Relaxed structures: Zn4S3Te

Films of Zn4S3Te with (11-20) faces were cut to different thicknesses. Each has the bulk's composition, and bare surfaces. Indices refer to the conventional cell of the ordered crystal (R3m). On the cubic axes of the simpler crystal in which S and Te aren't told apart, (11-20) is of the type {110}. The in-plane lattice was held at the bulk's, and all atoms relaxed.

Zn4S3Te (R3m), relaxed in r2SCAN+D3(BJ)-ATM:
{"group": "R3m", "cell": {"a": 3.926, "c": 38.509}, "sites": [["S", "3a", 0, 0, 0.3082], ["S", "3a", 0, 0, 0.5627], ["S", "3a", 0, 0, 0.8172], ["Te", "3a", 0, 0, 0.0614], ["Zn", "3a", 0, 0, 0.2477], ["Zn", "3a", 0, 0, 0.5021], ["Zn", "3a", 0, 0, 0.7574], ["Zn", "3a", 0, 0, 0.9933]]}

The (11-20) surface of Zn4S3Te (R3m), 3.9 Å film, relaxed in HSE06:
16
Lattice="13.1738 -0.0006 0 -1.1929 6.7627 0 0 0 14.957" pbc="T T F"
Te 10.259 3.148 5.976
S 0.768 1.355 6.482
S 6.609 4.948 6.466
S 3.1 6.534 6.494
Zn 12.605 3.108 7.091
Zn 2.931 1.457 7.19
Zn 8.79 4.941 7.155
Zn 5.26 6.63 7.211
Zn 5.856 3.249 7.746
Zn 9.387 1.56 7.802
Zn 2.334 4.838 7.767
Zn 12.009 6.489 7.866
S 7.205 1.567 8.491
S 3.697 3.152 8.463
S 0.172 4.737 8.475
Te 9.662 6.529 8.981

The (11-20) surface of Zn4S3Te (R3m), 3.9 Å film, relaxed in PBEsol:
16
Lattice="13.0079 -0.0001 0 -1.1777 6.6762 0 0 0 14.957" pbc="T T F"
Te 10.133 3.113 5.979
S 0.759 1.341 6.467
S 6.524 4.882 6.454
S 3.061 6.448 6.481
Zn 12.448 3.073 7.107
Zn 2.894 1.437 7.2
Zn 8.677 4.875 7.172
Zn 5.194 6.543 7.221
Zn 5.782 3.205 7.736
Zn 9.266 1.537 7.785
Zn 2.305 4.775 7.756
Zn 11.859 6.411 7.85
S 7.113 1.544 8.503
S 3.65 3.11 8.476
S 0.17 4.68 8.49
Te 9.544 6.451 8.978

The (11-20) surface of Zn4S3Te (R3m), 3.9 Å film, relaxed in r2SCAN:
16
Lattice="13.0875 -0.0024 0 -1.1861 6.7239 0 0 0 14.957" pbc="T T F"
Te 10.191 3.128 5.975
S 0.763 1.347 6.484
S 6.565 4.924 6.468
S 3.08 6.498 6.497
Zn 12.521 3.087 7.096
Zn 2.91 1.445 7.199
Zn 8.732 4.907 7.164
Zn 5.225 6.592 7.22
Zn 5.818 3.23 7.737
Zn 9.325 1.545 7.793
Zn 2.317 4.807 7.758
Zn 11.928 6.449 7.861
S 7.158 1.562 8.489
S 3.673 3.136 8.46
S 0.17 4.709 8.473
Te 9.598 6.49 8.982

The (11-20) surface of Zn4S3Te (R3m), 3.9 Å film, relaxed in r2SCAN+D3(BJ)-ATM:
16
Lattice="13.0331 -0.003 0 -1.1814 6.6976 0 0 0 14.957" pbc="T T F"
Te 10.148 3.115 5.967
S 0.758 1.337 6.473
S 6.538 4.905 6.457
S 3.066 6.47 6.486
Zn 12.469 3.073 7.096
Zn 2.898 1.44 7.198
Zn 8.699 4.89 7.164
Zn 5.204 6.57 7.219
Zn 5.795 3.221 7.738
Zn 9.29 1.542 7.793
Zn 2.307 4.789 7.759
Zn 11.878 6.422 7.861
S 7.129 1.556 8.5
S 3.657 3.121 8.471
S 0.167 4.685 8.484
Te 9.557 6.464 8.99

The (11-20) surface of Zn4S3Te (R3m), 5.9 Å film, relaxed in HSE06:
24
Lattice="13.1738 -0.0006 0 -1.1929 6.7627 0 0 0 16.9139" pbc="T T F"
Te 10.206 2.893 6.045
S 6.442 4.706 6.448
S 0.77 1.344 6.468
S 3.03 6.419 6.486
Zn 8.688 4.846 6.699
Zn 2.983 1.509 6.92
Zn -0.525 3.186 6.873
Zn 5.251 6.584 6.929
Zn 0.296 0.168 8.457
S 7.166 1.437 8.457
Zn 9.51 1.931 8.457
S 3.662 3.114 8.457
Zn 5.993 3.542 8.457
S 0.154 4.762 8.457
Zn 2.496 5.215 8.457
Te 9.669 6.456 8.457
Zn 2.983 1.509 9.994
Zn -0.525 3.186 10.041
Zn 5.251 6.584 9.985
Zn 8.688 4.846 10.215
S 0.77 1.344 10.446
S 3.03 6.419 10.428
S 6.442 4.706 10.466
Te 10.206 2.893 10.869

The (11-20) surface of Zn4S3Te (R3m), 5.9 Å film, relaxed in PBEsol:
24
Lattice="13.0079 -0.0001 0 -1.1777 6.6762 0 0 0 16.9139" pbc="T T F"
Te 10.078 2.849 6.062
S 0.755 1.32 6.47
S 6.354 4.635 6.454
S 2.989 6.328 6.491
Zn 8.575 4.772 6.752
Zn -0.523 3.14 6.922
Zn 2.94 1.477 6.97
Zn 5.183 6.489 6.981
Zn 0.304 0.185 8.457
S 7.083 1.436 8.457
Zn 9.393 1.94 8.457
S 3.621 3.088 8.457
Zn 5.926 3.51 8.457
S 0.161 4.722 8.457
Zn 2.476 5.161 8.457
Te 9.554 6.395 8.457
Zn 2.94 1.477 9.944
Zn 5.183 6.489 9.932
Zn -0.523 3.14 9.992
Zn 8.575 4.772 10.162
S 0.755 1.32 10.444
S 2.989 6.328 10.423
S 6.354 4.635 10.46
Te 10.078 2.849 10.852

The (11-20) surface of Zn4S3Te (R3m), 5.9 Å film, relaxed in r2SCAN:
24
Lattice="13.0875 -0.0024 0 -1.1861 6.7239 0 0 0 16.9139" pbc="T T F"
Te 10.138 2.876 6.049
S 0.765 1.336 6.473
S 6.396 4.677 6.455
S 3.009 6.381 6.492
Zn 8.627 4.809 6.726
Zn 2.961 1.492 6.949
Zn -0.525 3.163 6.898
Zn 5.214 6.539 6.959
Zn 0.3 0.172 8.457
S 7.123 1.437 8.457
Zn 9.452 1.933 8.457
S 3.64 3.102 8.457
Zn 5.956 3.525 8.457
S 0.156 4.742 8.457
Zn 2.484 5.188 8.457
Te 9.607 6.423 8.457
Zn 2.961 1.492 9.965
Zn -0.525 3.163 10.016
Zn 5.214 6.539 9.955
Zn 8.627 4.809 10.188
S 0.765 1.336 10.441
S 3.009 6.381 10.422
S 6.396 4.677 10.459
Te 10.138 2.876 10.865

The (11-20) surface of Zn4S3Te (R3m), 5.9 Å film, relaxed in r2SCAN+D3(BJ)-ATM:
24
Lattice="13.0331 -0.003 0 -1.1814 6.6976 0 0 0 16.9139" pbc="T T F"
Te 10.094 2.858 6.046
S 0.759 1.327 6.471
S 6.366 4.653 6.452
S 2.994 6.352 6.49
Zn 8.592 4.79 6.726
Zn 2.95 1.489 6.949
Zn -0.523 3.153 6.899
Zn 5.194 6.516 6.96
Zn 0.301 0.175 8.457
S 7.095 1.433 8.457
Zn 9.416 1.93 8.457
S 3.624 3.092 8.457
Zn 5.934 3.514 8.457
S 0.155 4.725 8.457
Zn 2.474 5.171 8.457
Te 9.567 6.397 8.457
Zn 2.95 1.489 9.964
Zn -0.523 3.153 10.015
Zn 5.194 6.516 9.954
Zn 8.592 4.79 10.188
S 0.759 1.327 10.443
S 2.994 6.352 10.424
S 6.366 4.653 10.462
Te 10.094 2.858 10.868

The (11-20) surface of Zn4S3Te (R3m), 7.8 Å film, relaxed in HSE06:
32
Lattice="13.1738 -0.0006 0 -1.1929 6.7627 0 0 0 18.8709" pbc="T T F"
Te 10.236 2.927 5.868
S 0.778 1.344 6.493
S 6.433 4.692 6.453
S 3.017 6.415 6.476
Zn 8.688 4.779 6.734
Zn 12.606 3.144 6.945
Zn 5.215 6.535 7.027
Zn 2.975 1.473 7.059
Zn 9.441 1.841 8.136
Zn 2.473 5.143 8.34
Zn 0.253 0.088 8.364
Zn 5.984 3.488 8.384
S 7.139 1.398 8.481
S 0.148 4.721 8.485
Te 9.625 6.416 8.477
S 3.653 3.076 8.557
S 3.056 6.457 10.314
S 0.745 1.34 10.386
Te 10.221 3.034 10.394
S 6.542 4.779 10.39
Zn 6.58 0.106 10.487
Zn 3.07 1.762 10.531
Zn -0.344 3.469 10.507
Zn 8.845 5.223 10.734
Zn 5.812 3.153 11.844
Zn 2.378 4.854 11.812
Zn 12.01 6.526 11.926
Zn 9.284 1.398 12.137
S 7.029 1.311 12.418
S 3.613 3.033 12.395
S 0.182 4.725 12.378
Te 9.64 6.308 13.003

The (11-20) surface of Zn4S3Te (R3m), 7.8 Å film, relaxed in PBEsol:
32
Lattice="13.0079 -0.0001 0 -1.1777 6.6762 0 0 0 18.8709" pbc="T T F"
Te 10.114 2.891 5.884
S 0.764 1.319 6.514
S 6.345 4.617 6.476
S 2.975 6.324 6.493
Zn 8.575 4.696 6.803
Zn 12.44 3.096 6.998
Zn 2.931 1.439 7.118
Zn 5.144 6.435 7.086
Zn 9.324 1.843 8.136
Zn 0.254 0.098 8.387
Zn 5.916 3.451 8.408
Zn 2.448 5.087 8.358
S 7.055 1.387 8.495
S 0.15 4.672 8.499
Te 9.503 6.348 8.5
S 3.611 3.045 8.574
S 3.022 6.383 10.297
S 0.739 1.333 10.372
Te 10.092 3.01 10.37
S 6.466 4.725 10.376
Zn 6.505 0.113 10.463
Zn 3.037 1.749 10.513
Zn -0.334 3.436 10.484
Zn 8.735 5.181 10.735
Zn 5.733 3.097 11.785
Zn 2.342 4.777 11.753
Zn 11.852 6.434 11.873
Zn 9.164 1.358 12.068
S 6.934 1.279 12.395
S 3.564 2.986 12.378
S 0.175 4.657 12.357
Te 9.525 6.229 12.987

The (11-20) surface of Zn4S3Te (R3m), 7.8 Å film, relaxed in r2SCAN:
32
Lattice="13.0875 -0.0024 0 -1.1861 6.7239 0 0 0 18.8709" pbc="T T F"
Te 10.17 2.911 5.874
S 0.774 1.336 6.508
S 6.384 4.658 6.468
S 2.996 6.376 6.489
Zn 8.624 4.736 6.765
Zn 12.52 3.12 6.969
Zn 2.953 1.455 7.091
Zn 5.177 6.487 7.059
Zn 9.383 1.843 8.141
Zn 2.46 5.117 8.349
Zn 0.255 0.092 8.376
Zn 5.946 3.47 8.398
S 7.094 1.393 8.485
S 0.149 4.698 8.488
Te 9.56 6.383 8.478
S 3.629 3.061 8.563
S 3.036 6.423 10.308
S 0.742 1.336 10.383
Te 10.153 3.021 10.393
S 6.501 4.755 10.386
Zn 6.54 0.108 10.473
Zn 3.053 1.755 10.522
Zn -0.338 3.454 10.495
Zn 8.79 5.205 10.73
Zn 5.77 3.125 11.812
Zn 2.36 4.817 11.78
Zn 11.926 6.482 11.902
Zn 9.217 1.374 12.106
S 6.977 1.296 12.403
S 3.589 3.014 12.382
S 0.181 4.698 12.363
Te 9.577 6.272 12.997

The (11-20) surface of Zn4S3Te (R3m), 7.8 Å film, relaxed in r2SCAN+D3(BJ)-ATM:
32
Lattice="13.0331 -0.003 0 -1.1814 6.6976 0 0 0 18.8709" pbc="T T F"
Te 10.127 2.896 5.872
S 0.769 1.328 6.508
S 6.355 4.634 6.468
S 2.981 6.348 6.487
Zn 8.589 4.716 6.772
Zn 12.466 3.108 6.975
Zn 2.942 1.451 7.097
Zn 5.156 6.461 7.064
Zn 9.345 1.84 8.14
Zn 0.255 0.093 8.378
Zn 5.924 3.458 8.402
Zn 2.45 5.099 8.351
S 7.066 1.387 8.49
S 0.148 4.68 8.493
Te 9.52 6.358 8.484
S 3.614 3.051 8.57
S 3.024 6.399 10.301
S 0.738 1.331 10.378
Te 10.111 3.01 10.387
S 6.475 4.736 10.381
Zn 6.514 0.109 10.469
Zn 3.041 1.75 10.52
Zn -0.336 3.442 10.493
Zn 8.754 5.189 10.731
Zn 5.747 3.112 11.807
Zn 2.351 4.8 11.774
Zn 11.875 6.457 11.896
Zn 9.18 1.367 12.099
S 6.946 1.285 12.403
S 3.571 2.999 12.384
S 0.178 4.677 12.363
Te 9.536 6.245 12.998

The (11-20) surface of Zn4S3Te (R3m), 9.8 Å film, relaxed in HSE06:
40
Lattice="13.1738 -0.0006 0 -1.1929 6.7627 0 0 0 20.8279" pbc="T T F"
Te 10.237 2.875 5.851
S 0.765 1.333 6.508
S 6.395 4.645 6.455
S 2.998 6.384 6.527
Zn 8.656 4.732 6.609
Zn 12.602 3.144 6.933
Zn 2.961 1.46 7.04
Zn 5.205 6.505 7.021
Zn 9.444 1.817 8.153
Te 9.636 6.393 8.289
Zn 0.258 0.094 8.414
Zn 5.969 3.476 8.43
Zn 2.479 5.155 8.441
S 7.133 1.383 8.467
S 3.645 3.071 8.527
S 0.149 4.724 8.481
Zn 6.591 0.107 10.414
S 0.762 1.323 10.414
Zn 3.091 1.756 10.414
Te 10.207 2.981 10.414
Zn -0.355 3.451 10.414
S 6.479 4.735 10.414
Zn 8.779 5.161 10.414
S 3.048 6.422 10.414
S 3.645 3.071 12.301
S 0.149 4.724 12.347
Zn 0.258 0.094 12.414
S 7.133 1.383 12.361
Zn 5.969 3.476 12.398
Zn 2.479 5.155 12.387
Te 9.636 6.393 12.539
Zn 9.444 1.817 12.675
Zn 2.961 1.46 13.788
Zn 5.205 6.505 13.807
Zn 12.602 3.144 13.895
Zn 8.656 4.732 14.219
S 0.765 1.333 14.32
S 2.998 6.384 14.301
S 6.395 4.645 14.373
Te 10.237 2.875 14.977

The (11-20) surface of Zn4S3Te (R3m), 9.8 Å film, relaxed in PBEsol:
40
Lattice="13.0079 -0.0001 0 -1.1777 6.6762 0 0 0 20.8279" pbc="T T F"
Te 10.115 2.832 5.887
S 0.75 1.308 6.539
S 6.303 4.572 6.488
S 2.956 6.293 6.558
Zn 8.541 4.648 6.684
Zn 12.436 3.097 7.005
Zn 2.916 1.426 7.114
Zn 5.136 6.408 7.097
Zn 9.326 1.814 8.173
Te 9.518 6.321 8.315
Zn 0.26 0.101 8.443
S 7.048 1.375 8.496
Zn 5.897 3.437 8.458
S 0.153 4.675 8.51
Zn 2.455 5.096 8.469
S 3.601 3.039 8.555
Zn 6.514 0.111 10.414
S 0.753 1.312 10.414
Zn 3.055 1.736 10.414
Te 10.081 2.948 10.414
Zn -0.347 3.412 10.414
S 6.398 4.677 10.414
Zn 8.667 5.106 10.414
S 3.014 6.345 10.414
S 7.048 1.375 12.332
S 3.601 3.039 12.272
S 0.153 4.675 12.318
Zn 0.26 0.101 12.385
Zn 5.897 3.437 12.37
Zn 2.455 5.096 12.359
Te 9.518 6.321 12.513
Zn 9.326 1.814 12.655
Zn 2.916 1.426 13.714
Zn 5.136 6.408 13.731
Zn 12.436 3.097 13.823
Zn 8.541 4.648 14.143
S 0.75 1.308 14.289
S 6.303 4.572 14.34
S 2.956 6.293 14.269
Te 10.115 2.832 14.941

The (11-20) surface of Zn4S3Te (R3m), 9.8 Å film, relaxed in r2SCAN:
40
Lattice="13.0875 -0.0024 0 -1.1861 6.7239 0 0 0 20.8279" pbc="T T F"
Te 10.171 2.858 5.863
S 0.761 1.326 6.528
S 6.346 4.612 6.476
S 2.976 6.345 6.547
Zn 8.592 4.688 6.646
Zn 12.515 3.12 6.966
Zn 2.939 1.443 7.081
Zn 5.168 6.457 7.062
Zn 9.384 1.814 8.16
Te 9.572 6.357 8.297
Zn 0.259 0.097 8.427
Zn 5.93 3.457 8.446
S 7.088 1.378 8.48
S 3.621 3.056 8.542
S 0.15 4.701 8.494
Zn 2.465 5.127 8.455
Zn 6.551 0.109 10.414
S 0.758 1.318 10.414
Zn 3.072 1.747 10.414
Te 10.14 2.965 10.414
Zn -0.351 3.433 10.414
S 6.438 4.71 10.414
Zn 8.723 5.137 10.414
S 3.029 6.388 10.414
S 7.088 1.378 12.348
S 3.621 3.056 12.286
S 0.15 4.701 12.334
Zn 0.259 0.097 12.401
Zn 5.93 3.457 12.382
Zn 2.465 5.127 12.373
Te 9.572 6.357 12.531
Zn 9.384 1.814 12.668
Zn 2.939 1.443 13.747
Zn 5.168 6.457 13.766
Zn 12.515 3.12 13.862
Zn 8.592 4.688 14.182
S 0.761 1.326 14.3
S 2.976 6.345 14.281
S 6.346 4.612 14.352
Te 10.171 2.858 14.965

The (11-20) surface of Zn4S3Te (R3m), 9.8 Å film, relaxed in r2SCAN+D3(BJ)-ATM:
40
Lattice="13.0331 -0.003 0 -1.1814 6.6976 0 0 0 20.8279" pbc="T T F"
Te 10.128 2.842 5.866
S 0.755 1.317 6.531
S 6.316 4.588 6.479
S 2.962 6.316 6.55
Zn 8.557 4.669 6.654
Zn 12.462 3.109 6.975
Zn 2.927 1.438 7.088
Zn 5.147 6.432 7.07
Zn 9.346 1.811 8.165
Te 9.533 6.333 8.304
Zn 0.259 0.097 8.434
S 7.059 1.374 8.487
S 3.606 3.045 8.549
Zn 5.907 3.444 8.453
S 0.149 4.683 8.501
Zn 2.456 5.109 8.462
Zn 6.525 0.11 10.414
S 0.754 1.313 10.414
Zn 3.06 1.739 10.414
Te 10.098 2.954 10.414
Zn -0.349 3.419 10.414
S 6.409 4.691 10.414
Zn 8.685 5.118 10.414
S 3.017 6.363 10.414
S 7.059 1.374 12.341
S 3.606 3.045 12.279
S 0.149 4.683 12.327
Zn 0.259 0.097 12.394
Zn 5.907 3.444 12.375
Zn 2.456 5.109 12.366
Te 9.533 6.333 12.524
Zn 9.346 1.811 12.663
Zn 2.927 1.438 13.74
Zn 5.147 6.432 13.758
Zn 12.462 3.109 13.853
Zn 8.557 4.669 14.174
S 0.755 1.317 14.297
S 6.316 4.588 14.349
S 2.962 6.316 14.278
Te 10.128 2.842 14.962
